Relaxed structures: HfZrMoZn

One point defect at a time was put into HfZrMoZn: Mo vacancy; Hf vacancy; H interstitial. The perfect cell has 32 atoms. Its lattice was held, and the atoms relaxed.

A neutral Mo vacancy in HfZrMoZn (F-43m), 32-atom cell, relaxed in r2SCAN:
{"group": "F-43m", "cell": {"a": 13.292}, "sites": [["Hf", "16e", 0.124, 0.124, 0.124], ["Hf", "16e", 0.126, 0.126, 0.626], ["Mo", "4c", 0.25, 0.25, 0.25], ["Mo", "24f", 0, 0, 0.2498], ["Zn", "4a", 0, 0, 0], ["Zn", "4b", 0, 0, 0.5], ["Zn", "24g", 0.0046, 0.25, 0.25], ["Zr", "16e", 0.1241, 0.1241, 0.3759], ["Zr", "16e", 0.1276, 0.1276, 0.8724]]}

A neutral Mo vacancy in HfZrMoZn (F-43m), 32-atom cell, relaxed in PBEsol:
{"group": "F-43m", "cell": {"a": 13.172}, "sites": [["Hf", "16e", 0.124, 0.124, 0.124], ["Hf", "16e", 0.1264, 0.1264, 0.6264], ["Mo", "4c", 0.25, 0.25, 0.25], ["Mo", "24f", 0, 0, 0.2498], ["Zn", "4a", 0, 0, 0], ["Zn", "4b", 0, 0, 0.5], ["Zn", "24g", 0.0043, 0.25, 0.25], ["Zr", "16e", 0.1241, 0.1241, 0.3759], ["Zr", "16e", 0.1279, 0.1279, 0.8721]]}

A neutral Hf vacancy in HfZrMoZn (F-43m), 32-atom cell, relaxed in r2SCAN:
{"group": "F-43m", "cell": {"a": 13.292}, "sites": [["Hf", "4b", 0, 0, 0.5], ["Hf", "24g", 0.0034, 0.25, 0.25], ["Mo", "16e", 0.1227, 0.1227, 0.1227], ["Mo", "16e", 0.1248, 0.1248, 0.6248], ["Zn", "16e", 0.1238, 0.1238, 0.8762], ["Zn", "16e", 0.124, 0.124, 0.376], ["Zr", "4c", 0.25, 0.25, 0.25], ["Zr", "4d", 0.25, 0.25, 0.75], ["Zr", "24f", 0, 0, 0.2496]]}

A neutral Hf vacancy in HfZrMoZn (F-43m), 32-atom cell, relaxed in PBEsol:
{"group": "F-43m", "cell": {"a": 13.172}, "sites": [["Hf", "4b", 0, 0, 0.5], ["Hf", "24g", 0.0021, 0.25, 0.25], ["Mo", "16e", 0.1239, 0.1239, 0.1239], ["Mo", "16e", 0.1246, 0.1246, 0.6246], ["Zn", "16e", 0.1215, 0.1215, 0.8785], ["Zn", "16e", 0.1246, 0.1246, 0.3754], ["Zr", "4c", 0.25, 0.25, 0.25], ["Zr", "4d", 0.25, 0.25, 0.75], ["Zr", "24f", 0, 0, 0.2494]]}

A neutral H interstitial in HfZrMoZn (F-43m), 32-atom cell, relaxed in r2SCAN:
33
Lattice="0 6.6459 6.6459 6.6459 0 6.6459 6.6459 6.6459 0" pbc="T T T"
Hf 0.015 0.021 0.004
Hf 3.317 3.334 0.036
Zn 1.653 1.676 1.686
H 3.38 4.988 1.69
Zn 5.226 4.984 1.686
Zr 3.321 3.334 3.337
Hf 3.317 6.635 3.337
Hf 9.963 6.644 3.346
Hf 6.661 3.302 3.369
Zr 6.661 6.67 3.372
Hf 6.613 9.958 3.358
Zn 4.938 1.661 5.009
Zn 1.653 4.985 4.995
Mo 4.977 4.984 4.989
Zn 8.299 4.984 5.024
Zn 4.939 8.307 5.01
Mo 8.337 8.307 5.009
Zr 6.661 9.945 6.647
Zr 6.612 3.31 6.658
Zr 3.316 6.641 6.676
Zr 9.967 6.635 6.682
Hf 6.613 6.656 6.661
Hf 9.963 9.97 6.673
Zn 5.019 4.984 8.332
Mo 8.193 4.984 8.333
Mo 4.977 8.328 8.333
Zn 8.299 8.292 8.333
Mo 11.622 8.287 8.332
Mo 8.299 11.63 8.332
Zr 6.613 6.659 10.007
Zr 9.962 9.973 9.989
Mo 8.338 8.307 11.655
Mo 11.622 11.63 11.676

A neutral H interstitial in HfZrMoZn (F-43m), 32-atom cell, relaxed in PBEsol:
33
Lattice="0 6.5858 6.5858 6.5858 0 6.5858 6.5858 6.5858 0" pbc="T T T"
Hf 3.287 3.305 0.037
Zn 1.638 1.662 1.671
H 3.347 4.946 1.677
Zn 5.184 4.939 1.671
Zr 3.291 3.305 3.305
Hf 6.604 3.27 3.34
Hf 3.287 6.574 3.306
Zr 6.603 6.611 3.343
Hf 9.872 6.583 3.316
Hf 6.552 9.867 3.329
Zn 1.638 4.94 4.948
Mo 4.932 4.939 4.943
Zn 4.891 1.646 4.964
Zn 8.224 4.939 4.98
Zn 4.891 8.232 4.964
Mo 8.264 8.232 4.964
Hf 6.604 0.023 6.588
Zr 6.551 3.279 6.597
Zr 3.286 6.581 6.615
Hf 6.552 6.597 6.599
Zr 9.877 6.573 6.623
Zr 6.603 9.853 6.585
Hf 9.872 9.881 6.613
Zn 4.975 4.939 8.257
Mo 8.109 4.939 8.257
Zn 8.224 8.216 8.258
Mo 11.518 8.21 8.257
Mo 4.932 8.254 8.257
Mo 8.224 11.525 8.257
Zr 6.552 6.599 9.917
Zr 9.872 9.883 9.899
Mo 8.265 8.232 11.55
Mo 11.518 11.525 11.572
